Relaxed structures: BaMgAl2Si

Films of BaMgAl2Si were cut with (010) or (100) faces. Each has the bulk's composition, and bare surfaces. Indices refer to the conventional cell of the ordered crystal (Imm2). On the tetragonal axes of the simpler crystal in which Mg and Al aren't told apart, (010) is of the type {100} and (100) is of the type {100}. The in-plane lattice was held at the bulk's, and all atoms relaxed.

The (010) surface of BaMgAl2Si (Imm2), 9.2 Å film, relaxed in r2SCAN:
20
Lattice="4.5937 0 0 0 11.1311 0 0 0 19.8824" pbc="T T F"
Ba 2.297 5.295 6.316
Mg 0 8.439 6.4
Al 2.297 9.983 6.45
Si 2.297 1.357 6.585
Al 0 2.589 6.61
Si 0 6.817 8.583
Al 0 4.256 8.731
Al 2.297 8.367 8.688
Ba 0 0.002 8.89
Mg 2.297 2.677 8.938
Mg 0 8.243 10.944
Ba 2.297 5.567 10.993
Al 0 2.801 11.195
Al 2.297 9.822 11.151
Si 2.297 1.251 11.3
Si 0 6.923 13.297
Al 2.297 8.155 13.272
Al 0 4.418 13.432
Mg 2.297 2.874 13.483
Ba 0 10.861 13.567

The (010) surface of BaMgAl2Si (Imm2), 9.2 Å film, relaxed in PBEsol:
20
Lattice="4.5214 0 0 0 11.0721 0 0 0 19.8824" pbc="T T F"
Ba 2.261 5.271 6.366
Mg 0 8.346 6.365
Al 2.261 9.936 6.47
Si 2.261 1.362 6.604
Al 0 2.598 6.632
Si 0 6.79 8.591
Al 2.261 8.315 8.704
Al 0 4.25 8.758
Ba 0 -0.001 8.878
Mg 2.261 2.651 8.953
Mg 0 8.187 10.93
Ba 2.261 5.535 11.005
Al 2.261 9.786 11.124
Al 0 2.779 11.179
Si 2.261 1.254 11.291
Si 0 6.898 13.278
Al 2.261 8.134 13.25
Al 0 4.4 13.412
Mg 2.261 2.81 13.518
Ba 0 10.807 13.516

The (100) surface of BaMgAl2Si (Imm2), 9.0 Å film, relaxed in r2SCAN:
20
Lattice="11.1311 0 0 0 4.6318 0 0 0 19.7811" pbc="T T F"
Mg 2.41 0 6.287
Ba 5.78 2.316 6.331
Al 9.807 2.316 6.526
Si 1.192 2.316 6.553
Al 8.48 0 6.745
Al 4.255 0 8.462
Si 6.82 0 8.709
Al 2.704 2.316 8.654
Ba 0.023 0 8.862
Mg 8.313 2.316 8.884
Mg 2.747 0 10.897
Ba 5.589 2.316 10.92
Al 8.27 0 11.127
Si 1.254 2.316 11.072
Al 9.82 2.316 11.319
Al 2.915 2.316 13.036
Si 6.757 0 13.229
Al 4.241 0 13.255
Ba 0.214 0 13.45
Mg 7.975 2.316 13.494

The (100) surface of BaMgAl2Si (Imm2), 9.0 Å film, relaxed in PBEsol:
20
Lattice="11.0721 0 0 0 4.5877 0 0 0 19.7811" pbc="T T F"
Mg 2.417 0 6.297
Ba 5.765 2.294 6.402
Al 9.745 2.294 6.547
Si 1.179 2.294 6.588
Al 8.421 0 6.776
Al 4.238 0 8.471
Si 6.774 0 8.743
Al 2.679 2.294 8.686
Ba 0.025 0 8.857
Mg 8.276 2.294 8.906
Mg 2.74 0 10.875
Ba 5.561 2.294 10.924
Si 1.238 2.294 11.038
Al 8.215 0 11.095
Al 9.774 2.294 11.31
Al 2.885 2.294 13.005
Al 4.209 0 13.234
Si 6.715 0 13.193
Ba 0.228 0 13.379
Mg 7.953 2.294 13.484
